Relaxed structures: Co2GeSi

Films of Co2GeSi with (100) faces were cut to different thicknesses. Each has the bulk's composition, and bare surfaces. The in-plane lattice was held at the bulk's, and all atoms relaxed.

The (100) surface of Co2GeSi (P21), 4.5 Å film, relaxed in PBE (GPAW):
8
Lattice="4.5376 0 0 0 4.5506 0 0 0 16.2167" pbc="T T F"
Ge 3.806 4.076 6.538
Co 2.959 1.821 6.767
Si 0.725 1.875 7.312
Co 1.585 4.15 7.44
Co 3.854 0.497 8.777
Si 2.994 2.772 8.905
Co 0.69 2.826 9.45
Ge 1.537 0.571 9.678

The (100) surface of Co2GeSi (P21), 9.1 Å film, relaxed in PBE (GPAW):
16
Lattice="4.5376 0 0 0 4.5506 0 0 0 20.7519" pbc="T T F"
Ge 3.774 4.049 6.477
Co 2.936 1.775 6.743
Si 0.707 1.861 7.313
Co 1.584 4.043 7.49
Co 3.904 0.491 8.747
Si 3.028 2.727 8.818
Ge 1.573 0.495 9.625
Co 0.645 2.804 9.713
Co 2.914 1.89 11.038
Ge 3.842 4.2 11.127
Si 0.759 1.967 11.934
Co 1.635 4.204 12.005
Co 3.853 0.651 13.262
Si 2.976 2.834 13.439
Co 0.667 2.92 14.009
Ge 1.505 0.645 14.275

The (100) surface of Co2GeSi (P21), 13.6 Å film, relaxed in PBE (GPAW):
24
Lattice="4.5376 0 0 0 4.5506 0 0 0 25.2872" pbc="T T F"
Ge 3.77 4.059 6.473
Co 2.937 1.786 6.731
Si 0.707 1.866 7.309
Co 1.578 4.051 7.486
Co 3.899 0.499 8.748
Si 3.022 2.731 8.81
Ge 1.568 0.496 9.624
Co 0.641 2.808 9.717
Co 2.904 1.887 11.036
Ge 3.833 4.205 11.104
Si 0.729 1.967 11.93
Co 1.637 4.114 12.027
Co 3.905 0.629 13.26
Si 2.998 2.776 13.357
Ge 1.565 0.538 14.183
Co 0.635 2.856 14.251
Co 2.91 1.935 15.571
Ge 3.837 4.247 15.663
Si 0.753 2.012 16.477
Co 1.63 4.243 16.539
Co 3.847 0.692 17.802
Si 2.976 2.876 17.978
Co 0.668 2.957 18.557
Ge 1.501 0.684 18.814
